Hexagonal MnBC from first principles

MnBC was derived from FeBC (P-6m2; itself made from MgB2 by substitution) by replacing Fe by Mn.

Method
The geometry is from PBE (GPAW, 650 eV cutoff) under symmetry constraints. Values from the machine-learned potential MACE-MPA-0 follow a separate relaxation.

Computing times, on virtual CPUs of a shared server
Method | k-points | One run
PBE (GPAW) | 16×16×10 | 83 s on 2 CPUs
MACE-MPA-0 | n/a | under 1 s on 1 CPU
One run is the wall time to compute the 3-atom cell from scratch, at fixed geometry with those k-points, plus any analysis of its bands, orbitals and charges, which differs between methods.

A machine-learned potential finds that this structure, once disturbed, distorts and gains at least 143 meV per atom. The density of states is a broadened average over interpolated bands, and can be 20% or more from the value at the Fermi level itself. The formation energy's elemental references include diamond-cubic C and antiferromagnetic fcc Mn. The Fermi velocity is from interpolated bands, which at times puts it 10 to 20% too low. The spins were started parallel, and another order may lie lower.

Properties
Formation energy (eV/atom): PBE gives 0.084, MACE-MPA-0 gives −0.016
Spin moment per atom (μB): PBE gives 1.17
Volume per atom (Å³): PBE gives 8.23, MACE-MPA-0 gives 8.10
Bulk modulus (GPa): MACE-MPA-0 gives 235
Density of states at E_F (states/eV per atom): PBE gives 0.32
Mean Fermi velocity (10⁵ m/s): PBE gives 4.7

It has no band gap in PBE, and the states at the Fermi level are mainly Mn d. In VASP, PBE gives a formation energy of 0.043 eV/atom.

Stability
At 0 K, MACE-MPA-0 finds no imaginary vibration at the zone centre. In PBE it is unstable against its elements.

Structure
The crystal is hexagonal (P-6m2). Its primitive cell in extended XYZ format, in Å:
3
Lattice="2.7743 0 0 -1.3871 2.4026 0 0 0 3.7042" pbc="T T T"
B 1.387 0.801 1.852
C 0 1.602 1.852
Mn 0 0 0